Relaxed structures: HgZnS2

A uniaxial stress strained HgZnS2 along [11-20]. Positive strain is tensile. Indices refer to the conventional cell of the ordered crystal (P3m1). The atoms and the rest of the lattice relaxed, so that the only stress is the imposed one.

HgZnS2 (P3m1), -3% uniaxial strain along [11-20], relaxed in PBEsol (VASP):
{"group": "Cm", "cell": {"a": 6.928, "b": 3.829, "c": 6.619, "beta": 90.0}, "sites": [["Hg", "2a", 0.1679, 0.5, 0.4864], ["S", "2a", 0.1718, 0.5, 0.109], ["S", "2a", 0.493, 0.5, 0.6531], ["Zn", "2a", 0.0006, 0, 0.0015]]}

HgZnS2 (P3m1), -1.5% uniaxial strain along [11-20], relaxed in PBEsol (VASP):
{"group": "Cm", "cell": {"a": 6.884, "b": 3.888, "c": 6.599, "beta": 90.0}, "sites": [["Hg", "2a", 0.1672, 0.5, 0.5125], ["S", "2a", 0.1693, 0.5, 0.8917], ["S", "2a", 0.4964, 0.5, 0.3478], ["Zn", "2a", 0.0004, 0, 0.9979]]}

HgZnS2 (P3m1), +1.5% uniaxial strain along [11-20], relaxed in PBEsol (VASP):
{"group": "Cm", "cell": {"a": 6.791, "b": 4.007, "c": 6.559, "beta": 90.0}, "sites": [["Hg", "2a", 0.3337, 0, 0.5103], ["S", "2a", 0.3361, 0, 0.893], ["S", "2a", 0.4962, 0.5, 0.3497], ["Zn", "2a", 0.0006, 0, 0.9971]]}

HgZnS2 (P3m1), +3% uniaxial strain along [11-20], relaxed in PBEsol (VASP):
{"group": "Cm", "cell": {"a": 6.744, "b": 4.066, "c": 6.538, "beta": 90.01}, "sites": [["Hg", "2a", 0.3336, 0, 0.4909], ["S", "2a", 0.3393, 0, 0.1064], ["S", "2a", 0.492, 0.5, 0.6494], ["Zn", "2a", 0.0018, 0, 0.0033]]}

HgZnS2 (P3m1), +3% uniaxial strain along [11-20], other dimensions held, relaxed in PBEsol (VASP):
{"group": "Cm", "cell": {"a": 6.837, "b": 4.066, "c": 6.58, "beta": 90.0}, "sites": [["Hg", "2a", 0.3339, 0, 0.4916], ["S", "2a", 0.3368, 0, 0.1068], ["S", "2a", 0.495, 0.5, 0.6489], ["Zn", "2a", 0.001, 0, 0.0027]]}
